SrO4 (C2/c)

SrO4 was modelled from BaO4 (C2/c) by replacing Ba by Sr.

r2SCAN: meta-GGA DFT (VASP), gave the structure
PBEsol: plane-wave DFT (Quantum ESPRESSO), relaxed for itself
SevenNet-l3i5: machine-learned potential, relaxed for itself

Computing times, on virtual CPUs of a shared Intel Xeon server
Method | k-points | One run
r2SCAN (VASP) | 7×7×5 | not given
r2SCAN (GPAW) | 7×7×5 | 4.3 min on 8 CPUs
PBEsol (Quantum ESPRESSO) | 7×7×5 | not given
OFR2 (VASP) | 7×7×5 | not given
LAK (VASP) | 7×7×5 | not given
SevenNet-l3i5 | n/a | under 1 s on 1 CPU
One run is the wall time to compute the 10-atom cell from scratch, at fixed geometry with those k-points, plus any analysis of its bands, orbitals and charges, which differs between methods.

The density of states is a broadened average over interpolated bands, and can be 20% or more from the value at the Fermi level itself. A review of the runs doubts the density of states, as the average over energy may be far from the value at the Fermi level itself, and can even change the other way.

{"space_group": "C2/c (No. 15)", "abc_angstrom": [4.906, 7.958, 6.361], "angles": [90, 93.51, 90], "sites": [["O", "8f", 0.0747, 0.1639, 0.1635], ["O", "8f", 0.1052, 0.537, 0.0493], ["Sr", "4e", 0, 0.1529, 0.75]]}

Method | Formation energy (eV/atom) | Volume per atom (Å³) | Bulk modulus (GPa) | Density of states at E_F (states/eV per atom)
r2SCAN | −1.126 | 12.39 | n/a | 1.02
PBEsol | −1.118 | 12.14 | n/a | 1.06
SevenNet-l3i5 | −1.088 | 12.83 | 53 | n/a

It has no band gap in r2SCAN, and the states at the Fermi level are mainly O p.

At 0 K, SevenNet-l3i5 finds no imaginary vibration in a supercell of 80 atoms.